Relaxed structures: Ti4Ir3

One point defect at a time was put into Ti4Ir3: Ir-on-Ti antisite (next to 5 Ir and 7 Ti); C interstitial. The perfect cell has 28 atoms. Its lattice was held, and the atoms relaxed.

Ti4Ir3 (P63/m), relaxed in PBEsol:
{"group": "P6_3/m", "cell": {"a": 7.452, "c": 4.419}, "sites": [["Ir", "6h", 0.1029, 0.6349, 0.25], ["Ti", "2d", "1/3", "2/3", 0.75], ["Ti", "6h", 0.0177, 0.7672, 0.75]]}

Ti4Ir3 (P63/m), relaxed in r2SCAN+SOC:
{"group": "P6_3/m", "cell": {"a": 7.516, "c": 4.432}, "sites": [["Ir", "6h", 0.1034, 0.6355, 0.25], ["Ti", "2d", "1/3", "2/3", 0.75], ["Ti", "6h", 0.0166, 0.7654, 0.75]]}

A neutral Ir-on-Ti antisite (next to 5 Ir and 7 Ti) in Ti4Ir3 (P63/m), 28-atom cell, relaxed in r2SCAN:
28
Lattice="7.5192 0 0 -3.7596 6.5118 0 0 0 8.8652" pbc="T T T"
Ti 1.816 0.1 1.112
Ti 3.716 2.194 1.079
Ir 0.929 3.035 1.12
Ir -1.611 4.13 1.121
Ti 2.891 4.88 1.143
Ir 0.626 5.897 1.107
Ti 6.415 1.474 1.18
Ir 3.111 0.668 3.324
Ti 0.808 1.655 3.324
Ir 5.318 2.348 3.324
Ir 2.751 3.42 3.324
Ti 0.166 4.533 3.324
Ti -2.687 4.908 3.324
Ir 2.605 6.299 3.324
Ti 1.816 0.1 5.537
Ti 6.415 1.474 5.469
Ir 0.929 3.035 5.529
Ir -1.611 4.13 5.528
Ti 2.891 4.88 5.506
Ir 0.626 5.897 5.542
Ti 3.716 2.194 5.57
Ir 3.077 0.663 7.757
Ti 0.756 1.653 7.757
Ir 5.345 2.37 7.757
Ir 2.727 3.468 7.757
Ti -0.036 4.388 7.757
Ti -2.799 4.959 7.757
Ti 1.928 6.415 7.757

A neutral Ir-on-Ti antisite (next to 5 Ir and 7 Ti) in Ti4Ir3 (P63/m), 28-atom cell, relaxed in PBEsol:
28
Lattice="7.4523 0 0 -3.7262 6.4539 0 0 0 8.8373" pbc="T T T"
Ti 1.789 0.111 1.109
Ti 3.69 2.174 1.079
Ir 0.931 3.013 1.116
Ir -1.596 4.088 1.12
Ti 2.88 4.838 1.135
Ir 0.612 5.845 1.106
Ti 6.362 1.455 1.175
Ir 3.097 0.661 3.314
Ti 0.783 1.628 3.314
Ir 5.276 2.335 3.314
Ir 2.722 3.388 3.314
Ti 0.146 4.474 3.314
Ti -2.669 4.891 3.314
Ir 2.535 6.235 3.314
Ti 1.789 0.111 5.519
Ti 6.362 1.455 5.453
Ti 3.69 2.174 5.549
Ir 0.931 3.013 5.512
Ir -1.596 4.088 5.508
Ti 2.88 4.838 5.493
Ir 0.612 5.845 5.522
Ir 3.062 0.653 7.733
Ti 0.744 1.631 7.733
Ir 5.302 2.358 7.733
Ir 2.703 3.431 7.733
Ti -0.029 4.343 7.733
Ti -2.765 4.929 7.733
Ti 1.923 6.351 7.733

A neutral C interstitial in Ti4Ir3 (P63/m), 28-atom cell, relaxed in r2SCAN:
{"group": "P-3", "cell": {"a": 7.519, "c": 8.865}, "sites": [["C", "1b", 0, 0, 0.5], ["Ir", "6g", 0.1015, 0.6313, 0.6264], ["Ir", "6g", 0.1038, 0.6366, 0.1238], ["Ti", "2d", "1/3", "2/3", 0.377], ["Ti", "2d", "1/3", "2/3", 0.8739], ["Ti", "6g", 0.0128, 0.7694, 0.3758], ["Ti", "6g", 0.0157, 0.7632, 0.8755]]}

A neutral C interstitial in Ti4Ir3 (P63/m), 28-atom cell, relaxed in PBEsol:
{"group": "P-3", "cell": {"a": 7.452, "c": 8.837}, "sites": [["C", "1b", 0, 0, 0.5], ["Ir", "6g", 0.101, 0.6303, 0.6263], ["Ir", "6g", 0.1033, 0.6353, 0.1237], ["Ti", "2d", "1/3", "2/3", 0.3767], ["Ti", "2d", "1/3", "2/3", 0.874], ["Ti", "6g", 0.0144, 0.771, 0.3754], ["Ti", "6g", 0.017, 0.7655, 0.8754]]}

A neutral C interstitial in Ti4Ir3 (P63/m), 28-atom cell, relaxed in r2SCAN+SOC:
{"group": "P-3", "cell": {"a": 7.516, "c": 8.864}, "sites": [["C", "1b", 0, 0, 0.5], ["Ir", "6g", 0.1014, 0.6307, 0.6264], ["Ir", "6g", 0.1037, 0.636, 0.1238], ["Ti", "2d", "1/3", "2/3", 0.3767], ["Ti", "2d", "1/3", "2/3", 0.8742], ["Ti", "6g", 0.013, 0.7696, 0.3758], ["Ti", "6g", 0.0157, 0.7635, 0.8754]]}
